CdZn4Te5 (R3m)

This crystal was derived from CdZn4Se5 (R3m) by replacing Se by Te.

How was it computed?
Structure relaxed by PBEsol in the program VASP. Also run on that structure: r2SCAN (VASP). Relaxed separately: the machine-learned potential SevenNet-l3i5+D3(BJ).

Computing times, on virtual CPUs of a shared server
Method | k-points | One run
PBEsol (VASP) | 7×7×7 | 3.9 min on 2 CPUs
r2SCAN (VASP) | 7×7×7 | 15 min on 8 CPUs
SevenNet-l3i5+D3(BJ) | n/a | under 1 s on 1 CPU
One run is the wall time to compute the 10-atom cell from scratch, at fixed geometry with those k-points, plus any analysis of its bands, orbitals and charges, which differs between methods.

Spin-orbit coupling is left out of the properties listed below, though the crystal holds Te.

Where are the atoms?
data_CdZn4Te5
_symmetry_space_group_name_H-M 'R3m'
_symmetry_Int_Tables_number 160
_cell_length_a 4.345
_cell_length_b 4.345
_cell_length_c 53.477
_cell_angle_alpha 90
_cell_angle_beta 90
_cell_angle_gamma 120
loop_
_atom_site_label
_atom_site_fract_x
_atom_site_fract_y
_atom_site_fract_z
Zn1 0 0 0.5976
Zn2 0 0 0.1992
Zn3 0 0 0.8009
Zn4 0 0 0.4027
Te1 0 0 0.9468
Te2 0 0 0.5484
Te3 0 0 0.1501
Te4 0 0 0.7517
Te5 0 0 0.3536
Cd1 0 0 0.999

What is known of its stability?
At 0 K, SevenNet-l3i5+D3(BJ) finds no imaginary vibration in a supercell of 40 atoms.

What does the calculation predict?
Method | Band gap (eV) | Formation energy (eV/atom) | Volume per atom (Å³) | Bulk modulus (GPa)
PBEsol | 0.89 | −0.384 | 29.14 | n/a
SevenNet-l3i5+D3(BJ) | n/a | −0.386 | 29.50 | 48
r2SCAN | 1.53 | n/a | n/a | n/a

In PBEsol the gap is direct; the valence edge is mainly Te p; the conduction edge is mainly Zn s and Te s. Local-orbital PBEsol in the program SIESTA disagrees on the formation energy, giving −0.247 eV/atom.

What has been measured?
A sample of this composition has been made, with a cell that fits F-43m (Katayama et al., 2003).